Monoclinic Cu2SbPO7 from first principles

Cu2SbPO7 was modelled from Cu2P2O7 (C2/m) by replacing 50% of the P by Sb in an ordered pattern.

Method
Structure relaxed by PBEsol in the program GPAW. Also run on that structure: r2SCAN (VASP). Relaxed separately: the machine-learned potential MACE-MPA-0.

Computing times, on virtual CPUs of a shared server
Method | k-points | One run
PBEsol (GPAW) | 6×6×7 | 4.6 min on 8 CPUs
r2SCAN (VASP) | 6×6×7 | not given
HSE06 (VASP) | 3×3×4 | not given
MACE-MPA-0 | n/a | under 1 s on 1 CPU
One run is the wall time to compute the 11-atom cell from scratch, at fixed geometry with those k-points, plus any analysis of its bands, orbitals and charges, which differs between methods.

The density of states is a broadened average over interpolated bands, and can be 20% or more from the value at the Fermi level itself. PBEsol often misses the gap of magnetic compounds like this one. The formation energy's elemental references include orthorhombic P. The spins were started parallel, and another order may lie lower.

Structure
The crystal is monoclinic (Cm). Its primitive cell in extended XYZ format, in Å:
11
Lattice="1.1549 -4.1513 3.0714 1.1549 4.1513 3.0714 -5.0996 0 0.2752" pbc="T T T"
O -2.433 0 6.132
O -3.018 1.552 1.601
O 0.599 1.297 5.016
O 0.599 -1.297 5.016
O -3.018 -1.552 1.601
O -0.646 0 2.448
O -2.988 0 3.742
Sb -4.074 0 1.846
P 1.403 0 4.928
Cu -1.581 -1.616 3.089
Cu -1.581 1.616 3.089

Properties
Formation energy (eV/atom): PBEsol gives −1.239, MACE-MPA-0 gives −1.392
Spin moment per atom (μB): PBEsol gives 0.18, r2SCAN gives 0.18
Volume per atom (Å³): PBEsol gives 12.06, MACE-MPA-0 gives 12.55
Density of states within 0.4 eV of E_F (states/eV per atom): PBEsol gives 0.33, r2SCAN gives 0.13

It has no band gap in PBEsol, and the states at the Fermi level are mainly Cu d and O p. Local-orbital PBEsol in the program CP2K has no result, as it didn't converge within the allowed steps.

Stability
At 0 K, MACE-MPA-0 finds it unstable, with imaginary vibration at the zone centre (down to 39i cm⁻¹).